Relaxed structures: TaRhCo2

In TaRhCo2, every Co atom was replaced by Cu, Ru or Ir. Each began in the structure of TaRhCo2, and the atoms and the lattice relaxed within its symmetry.

TaRhCo2 (P4/mmm), relaxed in PBEsol (VASP):
{"group": "P4/mmm", "cell": {"a": 3.705, "c": 3.644}, "sites": [["Co", "2e", 0, 0.5, 0.5], ["Rh", "1c", 0.5, 0.5, 0], ["Ta", "1a", 0, 0, 0]]}

TaRhRu2 (P4/mmm), relaxed in PBEsol (VASP):
{"group": "P4/mmm", "cell": {"a": 3.839, "c": 3.877}, "sites": [["Rh", "1c", 0.5, 0.5, 0], ["Ru", "2e", 0, 0.5, 0.5], ["Ta", "1a", 0, 0, 0]]}

TaRhIr2 (P4/mmm), held on the lattice of TaRhCo2, relaxed in PBEsol (VASP):
{"group": "P4/mmm", "cell": {"a": 3.705, "c": 3.644}, "sites": [["Ir", "2e", 0, 0.5, 0.5], ["Rh", "1c", 0.5, 0.5, 0], ["Ta", "1a", 0, 0, 0]]}
